Crystal record: Hg4BrCl5I2 (Fmm2)

Hg4BrCl5I2 was modelled from Hg2Br3I (Pmm2) by replacing 83.3% of the Br by Cl in an ordered pattern.

How was it computed?
Our DFT code relaxed the cell in r2SCAN+D3(BJ), with our DFT code's soft PAW datasets, plane waves to 500 eV, Gaussian smearing of 0.02 eV. That geometry also served for G0W0@r2SCAN (VASP).

Computing times, on virtual CPUs of a shared AMD EPYC server
Method | k-points | One run
r2SCAN+D3(BJ) (our DFT code) | 4×4×4 | 1.9 min on 1 CPU
r2SCAN+D4 (VASP) | 4×4×4 | not given
HISS (our DFT code) | 3×3×3 | 75 s on 2 CPUs
HSE06+D3(BJ) (our DFT code) | 3×3×3 | 1.8 min on 2 CPUs
G0W0@r2SCAN (VASP) | 2×2×2 | not given
evGW0@r2SCAN (VASP) | 2×2×2 | not given
One run is the wall time to compute the 12-atom cell from scratch, at fixed geometry with those k-points, plus any analysis of its bands, orbitals and charges, which differs between methods. Semilocal runs correct the energies, forces and stresses of HSE06+D3(BJ) (our DFT code) for a coarse k-mesh, and a single run's time leaves them out.

The cell's proportions changed by 22% as it relaxed. A machine-learned potential finds that this structure, once disturbed, distorts and gains at least 23 meV per atom. The G0W0@r2SCAN gap is rough, as its basis and k-mesh aren't fully converged. Spin-orbit coupling is left out of the properties listed below, though the crystal holds Hg and I. The formation energy's elemental references include the Br2 molecule and the I2 molecule.

Where are the atoms?
data_Hg4BrCl5I2
_symmetry_space_group_name_H-M 'Fmm2'
_symmetry_Int_Tables_number 42
_cell_length_a 8.634
_cell_length_b 8.809
_cell_length_c 19.587
_cell_angle_alpha 90
_cell_angle_beta 90
_cell_angle_gamma 90
loop_
_atom_site_label
_atom_site_fract_x
_atom_site_fract_y
_atom_site_fract_z
Cl1 0 0 0.5765
Br1 0 0 0.0821
Cl2 0.25 0.25 0.1695
Cl3 0.25 0.25 0.4418
I1 0 0 0.3272
I2 0 0 0.8274
Hg1 0 0.2506 0.2402
Hg2 0.2526 0 0.0078

What does the calculation predict?
Method | Band gap (eV) | Formation energy (eV/atom) | Volume per atom (Å³) | Harmonic-mean electron mass (m_e)
r2SCAN+D3(BJ) | 1.27 | −0.707 | 31.04 | 0.250
G0W0@r2SCAN | 2.48 | n/a | n/a | n/a

In r2SCAN+D3(BJ) the gap is direct in this ordered cell; the valence edge is mainly I p; the conduction edge is mainly Hg s. The self-consistent evGW0@r2SCAN in the program VASP gives a band gap of 2.65 eV. The machine-learned potential PET-OMAD-S+D3(BJ) disagrees on the volume per atom, giving 28.16 Å³. rVV10 in our DFT code disagrees on the band gap, giving 0.60 eV.

What is known of its stability?
At 0 K, r2SCAN+D3(BJ) finds a vibration that is very soft or unstable.